Relaxed structures: LiBiO3

In LiBiO3, one Bi atom in 8 was replaced by Hf or W. All runs used one cell of 40 atoms, in which the atoms and the lattice relaxed.

LiBiO3 (R3c), relaxed in r2SCAN (VASP):
{"group": "R3c", "cell": {"a": 5.31, "c": 14.241}, "sites": [["Bi", "6a", 0, 0, 0.0078], ["Li", "6a", 0, 0, 0.2955], ["O", "18b", 0.0007, 0.3051, 0.9084]]}

Hf substituting for Bi in LiBiO3 (R3c), 1 in 8, spin-polarized, relaxed in r2SCAN (VASP):
{"group": "R3", "cell": {"a": 10.6, "c": 14.252}, "sites": [["Bi", "3a", 0, 0, 0.4931], ["Bi", "9b", 0.0009, 0.5006, 0.9931], ["Bi", "9b", 0.0018, 0.5015, 0.4935], ["Hf", "3a", 0, 0, 0.9905], ["Li", "3a", 0, 0, 0.2006], ["Li", "3a", 0, 0, 0.7058], ["Li", "9b", 0.0064, 0.5006, 0.7057], ["Li", "9b", 0.1661, 0.8288, 0.5411], ["O", "9b", 0.0008, 0.3472, 0.5924], ["O", "9b", 0.0008, 0.8472, 0.5918], ["O", "9b", 0.0017, 0.6544, 0.0905], ["O", "9b", 0.0117, 0.1797, 0.4246], ["O", "9b", 0.0183, 0.8414, 0.9233], ["O", "9b", 0.1555, 0.0084, 0.0884], ["O", "9b", 0.1674, 0.6783, 0.9225], ["O", "9b", 0.1674, 0.4855, 0.4248]]}

Hf substituting for Bi in LiBiO3 (R3c), 1 in 8, spin-polarized, relaxed in PBEsol (VASP):
{"group": "R3", "cell": {"a": 10.623, "c": 14.228}, "sites": [["Bi", "3a", 0, 0, 0.4921], ["Bi", "9b", 0.0008, 0.5008, 0.9921], ["Bi", "9b", 0.0014, 0.5009, 0.4925], ["Hf", "3a", 0, 0, 0.9918], ["Li", "3a", 0, 0, 0.2001], ["Li", "3a", 0, 0, 0.7048], ["Li", "9b", 0.0065, 0.5009, 0.7051], ["Li", "9b", 0.167, 0.8297, 0.5398], ["O", "9b", 0.0016, 0.3483, 0.5928], ["O", "9b", 0.0023, 0.8487, 0.5923], ["O", "9b", 0.0025, 0.6544, 0.0909], ["O", "9b", 0.0123, 0.1814, 0.4254], ["O", "9b", 0.0187, 0.842, 0.9234], ["O", "9b", 0.1543, 0.0075, 0.0889], ["O", "9b", 0.1687, 0.6804, 0.9237], ["O", "9b", 0.1688, 0.4853, 0.4252]]}

W substituting for Bi in LiBiO3 (R3c), 1 in 8, relaxed in r2SCAN (VASP):
{"group": "R3", "cell": {"a": 10.595, "c": 14.27}, "sites": [["Bi", "3a", 0, 0, 0.4931], ["Bi", "9b", 0.1665, 0.3387, 0.8233], ["Bi", "9b", 0.1669, 0.3338, 0.3258], ["Li", "3a", 0, 0, 0.2031], ["Li", "3a", 0, 0, 0.7059], ["Li", "9b", 0.0015, 0.5004, 0.7054], ["Li", "9b", 0.1688, 0.3379, 0.5369], ["O", "9b", 0.0003, 0.3481, 0.5897], ["O", "9b", 0.0026, 0.8471, 0.5921], ["O", "9b", 0.0124, 0.854, 0.929], ["O", "9b", 0.0139, 0.1813, 0.4243], ["O", "9b", 0.0143, 0.68, 0.427], ["O", "9b", 0.1454, 0.0002, 0.0861], ["O", "9b", 0.166, 0.4867, 0.4254], ["O", "9b", 0.1666, 0.6845, 0.9254], ["W", "3a", 0, 0, 0.9919]]}

W substituting for Bi in LiBiO3 (R3c), 1 in 8, relaxed in PBEsol (VASP):
{"group": "R3", "cell": {"a": 10.617, "c": 14.249}, "sites": [["Bi", "3a", 0, 0, 0.2426], ["Bi", "9b", 0.1663, 0.3373, 0.5733], ["Bi", "9b", 0.1665, 0.8332, 0.0754], ["Li", "3a", 0, 0, 0.4549], ["Li", "3a", 0, 0, 0.9518], ["Li", "9b", 0.0034, 0.5002, 0.4551], ["Li", "9b", 0.1682, 0.8318, 0.2872], ["O", "9b", 0.0007, 0.6528, 0.844], ["O", "9b", 0.0012, 0.3492, 0.3406], ["O", "9b", 0.0033, 0.8483, 0.3429], ["O", "9b", 0.0133, 0.8547, 0.6788], ["O", "9b", 0.0138, 0.1824, 0.1752], ["O", "9b", 0.1455, 0.0015, 0.8358], ["O", "9b", 0.1672, 0.4864, 0.1757], ["O", "9b", 0.1678, 0.6855, 0.6758], ["W", "3a", 0, 0, 0.7425]]}
